Crystal record: Mg2Be3S4Se (Imm2)

Mg2Be3S4Se was derived from Mg2Zn3S4Se (Imm2; itself made from Zn5S4Se by substitution) by replacing Zn by Be.

We optimised the atoms and lattice with plane-wave HSE06 in VASP, keeping the symmetry. For comparison we relaxed it with r2SCAN (VASP) and the machine-learned potential PET-OMAD-S.

Computing times, on virtual CPUs of a shared Intel Xeon server
Method | k-points | One run
HSE06 (VASP) | 4×4×4 | 3.8 min on 8 CPUs
r2SCAN (VASP) | 7×7×7 | 5.4 min on 2 CPUs
PET-OMAD-S | n/a | under 1 s on 1 CPU
One run is the wall time to compute the 10-atom cell from scratch, at fixed geometry with those k-points, plus any analysis of its bands, orbitals and charges, which differs between methods. Semilocal runs correct the energies, forces and stresses of HSE06 (VASP) for a coarse k-mesh, and a single run's time leaves them out.

The formation energy's elemental references include the S8 molecule. The HSE06 k-mesh is coarse, which can put its gap about 0.1 eV off.

The crystal is orthorhombic (Imm2). Its primitive cell in JSON:
{"lattice_angstrom": [[0.0, -3.6573, 0.0], [-3.6351, 0.0, 0.0], [1.8175, -1.8287, -13.4655]], "species": ["Mg", "Mg", "S", "S", "S", "S", "Be", "Be", "Be", "Se"], "fractional": [[0.6927, 0.3073, 0.6147], [0.9051, 0.0949, 0.1898], [0.1344, 0.3656, 0.7313], [0.549, 0.951, 0.902], [0.9637, 0.5363, 0.0726], [0.3468, 0.1532, 0.3064], [0.304, 0.696, 0.3919], [0.0917, 0.9083, 0.8166], [0.506, 0.494, 0.988], [0.7567, 0.7433, 0.4866]]}

Property | HSE06 | r2SCAN | PET-OMAD-S
Band gap (eV) | 3.37 | 2.91 | n/a
Formation energy (eV/atom) | −1.200 | −1.265 | −1.109
Volume per atom (Å³) | 17.90 | 18.04 | 17.77
Bulk modulus (GPa) | n/a | n/a | 73

In HSE06 the gap is indirect; the valence edge is mainly Se p; the conduction edge is mainly Be p.

At 0 K, PET-OMAD-S finds no imaginary vibration in a supercell of 40 atoms.